Relaxed structures: MgZr3N

In MgZr3N, one N atom in 6 was replaced by O, S or As. All runs used one cell of 30 atoms, in which the atoms and the lattice relaxed.

MgZr3N (Pmmm), relaxed in HSE06:
{"group": "Pmmm", "cell": {"a": 3.322, "b": 4.414, "c": 6.474}, "sites": [["Mg", "1a", 0, 0, 0], ["N", "1g", 0, 0.5, 0.5], ["Zr", "1c", 0, 0, 0.5], ["Zr", "2t", 0.5, 0.5, 0.2689]]}

O substituting for N in MgZr3N (Pmmm), 1 in 6, relaxed in r2SCAN:
{"group": "Cmmm", "cell": {"a": 8.849, "b": 12.945, "c": 9.999}, "sites": [["Mg", "4e", 0.25, 0.25, 0], ["Mg", "8m", 0.25, 0.25, 0.3336], ["N", "2b", 0, 0.5, 0], ["N", "4k", 0, 0, 0.3356], ["N", "4l", 0, 0.5, 0.3336], ["O", "2a", 0, 0, 0], ["Zr", "4g", 0.2479, 0.5, 0], ["Zr", "4j", 0, 0.1173, 0.5], ["Zr", "4j", 0, 0.3832, 0.5], ["Zr", "8n", 0, 0.1171, 0.169], ["Zr", "8n", 0, 0.3828, 0.1669], ["Zr", "8o", 0.2498, 0.5, 0.3327]]}

O substituting for N in MgZr3N (Pmmm), 1 in 6, relaxed in PBEsol:
{"group": "Cmmm", "cell": {"a": 8.8, "b": 12.82, "c": 9.876}, "sites": [["Mg", "4e", 0.25, 0.25, 0], ["Mg", "8m", 0.25, 0.25, 0.3334], ["N", "2b", 0, 0.5, 0], ["N", "4k", 0, 0, 0.3353], ["N", "4l", 0, 0.5, 0.3335], ["O", "2a", 0, 0, 0], ["Zr", "4g", 0.248, 0.5, 0], ["Zr", "4j", 0, 0.1173, 0.5], ["Zr", "4j", 0, 0.383, 0.5], ["Zr", "8n", 0, 0.1171, 0.1687], ["Zr", "8n", 0, 0.3828, 0.1669], ["Zr", "8o", 0.2497, 0.5, 0.3327]]}

O substituting for N in MgZr3N (Pmmm), 1 in 6, relaxed in HSE06:
{"group": "Cmmm", "cell": {"a": 8.834, "b": 12.899, "c": 9.976}, "sites": [["Mg", "4e", 0.25, 0.25, 0], ["Mg", "8m", 0.25, 0.25, 0.3337], ["N", "2b", 0, 0.5, 0], ["N", "4k", 0, 0, 0.3359], ["N", "4l", 0, 0.5, 0.3336], ["O", "2a", 0, 0, 0], ["Zr", "4g", 0.2477, 0.5, 0], ["Zr", "4j", 0, 0.1161, 0.5], ["Zr", "4j", 0, 0.3845, 0.5], ["Zr", "8n", 0, 0.1156, 0.1694], ["Zr", "8n", 0, 0.3841, 0.1668], ["Zr", "8o", 0.2497, 0.5, 0.3326]]}

S substituting for N in MgZr3N (Pmmm), 1 in 6, relaxed in r2SCAN:
{"group": "Cmmm", "cell": {"a": 9.018, "b": 12.976, "c": 10.105}, "sites": [["Mg", "4e", 0.25, 0.25, 0], ["Mg", "8m", 0.25, 0.25, 0.3354], ["N", "2b", 0, 0.5, 0], ["N", "4k", 0, 0, 0.3375], ["N", "4l", 0, 0.5, 0.3353], ["S", "2a", 0, 0, 0], ["Zr", "4g", 0.2337, 0.5, 0], ["Zr", "4j", 0, 0.1166, 0.5], ["Zr", "4j", 0, 0.3836, 0.5], ["Zr", "8n", 0, 0.1237, 0.1829], ["Zr", "8n", 0, 0.3835, 0.1702], ["Zr", "8o", 0.2487, 0.5, 0.3361]]}

S substituting for N in MgZr3N (Pmmm), 1 in 6, relaxed in PBEsol:
{"group": "Cmmm", "cell": {"a": 8.958, "b": 12.855, "c": 9.981}, "sites": [["Mg", "4e", 0.25, 0.25, 0], ["Mg", "8m", 0.25, 0.25, 0.3355], ["N", "2b", 0, 0.5, 0], ["N", "4k", 0, 0, 0.3377], ["N", "4l", 0, 0.5, 0.3353], ["S", "2a", 0, 0, 0], ["Zr", "4g", 0.2343, 0.5, 0], ["Zr", "4j", 0, 0.1169, 0.5], ["Zr", "4j", 0, 0.3835, 0.5], ["Zr", "8n", 0, 0.124, 0.1828], ["Zr", "8n", 0, 0.3835, 0.1699], ["Zr", "8o", 0.2489, 0.5, 0.3357]]}

S substituting for N in MgZr3N (Pmmm), 1 in 6, relaxed in HSE06:
{"group": "Cmmm", "cell": {"a": 8.997, "b": 12.934, "c": 10.088}, "sites": [["Mg", "4e", 0.25, 0.25, 0], ["Mg", "8m", 0.25, 0.25, 0.335], ["N", "2b", 0, 0.5, 0], ["N", "4k", 0, 0, 0.3384], ["N", "4l", 0, 0.5, 0.3352], ["S", "2a", 0, 0, 0], ["Zr", "4g", 0.2338, 0.5, 0], ["Zr", "4j", 0, 0.1154, 0.5], ["Zr", "4j", 0, 0.3849, 0.5], ["Zr", "8n", 0, 0.1217, 0.1834], ["Zr", "8n", 0, 0.3848, 0.1699], ["Zr", "8o", 0.2484, 0.5, 0.3363]]}

As substituting for N in MgZr3N (Pmmm), 1 in 6, relaxed in r2SCAN:
{"group": "Cmmm", "cell": {"a": 9.125, "b": 12.97, "c": 10.165}, "sites": [["As", "2a", 0, 0, 0], ["Mg", "4e", 0.25, 0.25, 0], ["Mg", "8m", 0.25, 0.25, 0.3367], ["N", "2b", 0, 0.5, 0], ["N", "4k", 0, 0, 0.3387], ["N", "4l", 0, 0.5, 0.3361], ["Zr", "4g", 0.2275, 0.5, 0], ["Zr", "4j", 0, 0.1164, 0.5], ["Zr", "4j", 0, 0.3839, 0.5], ["Zr", "8n", 0, 0.1265, 0.1912], ["Zr", "8n", 0, 0.3841, 0.1716], ["Zr", "8o", 0.2481, 0.5, 0.3379]]}

As substituting for N in MgZr3N (Pmmm), 1 in 6, relaxed in PBEsol:
{"group": "Cmmm", "cell": {"a": 9.072, "b": 12.839, "c": 10.043}, "sites": [["As", "2a", 0, 0, 0], ["Mg", "4e", 0.25, 0.25, 0], ["Mg", "8m", 0.25, 0.25, 0.3371], ["N", "2b", 0, 0.5, 0], ["N", "4k", 0, 0, 0.3392], ["N", "4l", 0, 0.5, 0.3361], ["Zr", "4g", 0.2277, 0.5, 0], ["Zr", "4j", 0, 0.1167, 0.5], ["Zr", "4j", 0, 0.3838, 0.5], ["Zr", "8n", 0, 0.127, 0.1914], ["Zr", "8n", 0, 0.384, 0.1713], ["Zr", "8o", 0.2484, 0.5, 0.3372]]}

As substituting for N in MgZr3N (Pmmm), 1 in 6, relaxed in HSE06:
{"group": "Cmmm", "cell": {"a": 9.097, "b": 12.942, "c": 10.149}, "sites": [["As", "2a", 0, 0, 0], ["Mg", "4e", 0.25, 0.25, 0], ["Mg", "8m", 0.25, 0.25, 0.3359], ["N", "2b", 0, 0.5, 0], ["N", "4k", 0, 0, 0.3397], ["N", "4l", 0, 0.5, 0.3359], ["Zr", "4g", 0.2275, 0.5, 0], ["Zr", "4j", 0, 0.1152, 0.5], ["Zr", "4j", 0, 0.3852, 0.5], ["Zr", "8n", 0, 0.1247, 0.1918], ["Zr", "8n", 0, 0.3852, 0.1711], ["Zr", "8o", 0.2479, 0.5, 0.3377]]}
